Relaxed structures: GaAlAs2

The amount of Si in GaAlAs2 was varied, by putting it in place of one As atom (site 2 of 6) in cells of 36, 24 and 12 atoms. In each cell the atoms and the lattice relaxed.

GaAlAs2 (Cm), relaxed in PBE (GPAW):
{"group": "Cm", "cell": {"a": 17.689, "b": 4.072, "c": 8.144, "beta": 103.31}, "sites": [["Al", "2a", 0.0001, 0, 0.0001], ["Al", "2a", 0.1665, 0.5, 0.8333], ["Al", "2a", 0.1666, 0.5, 0.3333], ["As", "2a", 0.0838, 0, 0.7932], ["As", "2a", 0.0839, 0, 0.2907], ["As", "2a", 0.249, 0.5, 0.6246], ["As", "2a", 0.2492, 0.5, 0.1245], ["As", "2a", 0.4166, 0, 0.4584], ["As", "2a", 0.4176, 0, 0.9587], ["Ga", "2a", 0.0003, 0, 0.5001], ["Ga", "2a", 0.3331, 0, 0.6671], ["Ga", "2a", 0.3333, 0, 0.1661]]}

Si substituting for As (site 2 of 6) in GaAlAs2 (Cm), 5.56% Si, relaxed in PBE (GPAW):
36
Lattice="-1.8473 -4.0553 7.9182 -6.9831 -2.0392 -7.9372 8.8416 -6.1107 0.0014" pbc="T T T"
Ga -1.403 -6.101 -6.616
As 2.806 -8.148 -5.633
Al -4.647 -4.073 -5.295
As -0.454 -6.103 -4.311
Ga 0.933 -8.138 -3.975
As 5.107 -6.122 -2.976
As -3.732 -4.06 -2.987
Ga -2.327 -6.099 -2.66
Ga -2.275 -2.035 -2.677
As 1.87 -8.139 -1.658
As -6.965 -6.093 -1.663
As 1.866 -4.081 -1.657
Al 3.257 -6.105 -1.319
Al -5.581 -4.061 -1.329
As -1.388 -6.099 -0.351
As -1.371 -10.173 -0.348
As -1.387 -2.038 -0.335
Al 0.003 -8.127 -0.007
Al 0.006 -4.07 0.002
Al 0.002 -0.004 0.002
As -4.653 -8.123 0.956
As 4.184 -6.111 0.984
As -4.652 -4.072 0.966
Ga 5.589 -8.148 1.331
Ga -3.22 -6.101 1.375
As 0.947 -8.142 2.293
As 0.942 -4.063 2.305
Al 2.344 -10.166 2.634
Al 2.323 -6.1 2.636
As 6.535 -8.147 3.636
Si -2.314 -6.096 3.612
Ga -0.953 -8.072 3.949
Ga -0.954 -4.118 3.962
As 3.247 -6.1 4.942
Ga 4.656 -8.132 5.279
Al 1.394 -6.095 6.6

Si substituting for As (site 2 of 6) in GaAlAs2 (Cm), 8.33% Si, relaxed in PBE (GPAW):
24
Lattice="-0.0115 -8.0844 -0.0241 8.8943 2.0336 -0.0035 -1.8747 4.0631 7.9401" pbc="T T T"
Al 8.885 2.031 -0.002
As 4.195 -6.061 0.963
As 4.193 -2 0.971
Ga 5.61 -4.034 1.303
Ga 5.653 0 1.361
As 0.937 -4.034 2.291
As 0.943 0.019 2.305
Al 2.343 -2.012 2.629
Al 2.359 2.03 2.645
As 6.545 -4.018 3.618
Si 6.516 0.026 3.624
Ga -0.937 -3.981 3.946
Ga -0.932 -0.058 3.96
As 3.237 -1.989 4.949
As 3.249 2.037 4.963
Ga 4.719 0.016 5.243
Ga 4.662 -4.019 5.258
As -0.023 -4.021 6.279
As -0.01 0.028 6.285
Al 1.389 -2.004 6.601
Al 1.399 2.041 6.609
As 5.603 0.035 7.594
As 5.613 4.074 7.596
Al 7.011 2.051 7.921

Si substituting for As (site 2 of 6) in GaAlAs2 (Cm), 16.7% Si, relaxed in PBE (GPAW):
12
Lattice="0 4.0378 0 -1.8379 0 7.7574 9.0519 -2.0189 0.076" pbc="T T T"
As 4.302 2.019 1.001
Ga 5.706 0 1.395
As 0.999 0 2.268
Al 2.404 2.019 2.598
Si 6.747 0 3.638
Ga -0.916 0 3.874
As 3.35 2.019 4.894
Ga 4.796 0 5.153
As 0.063 0 6.174
Al 1.46 2.019 6.495
As 5.792 0 7.497
Al 7.203 2.019 7.832
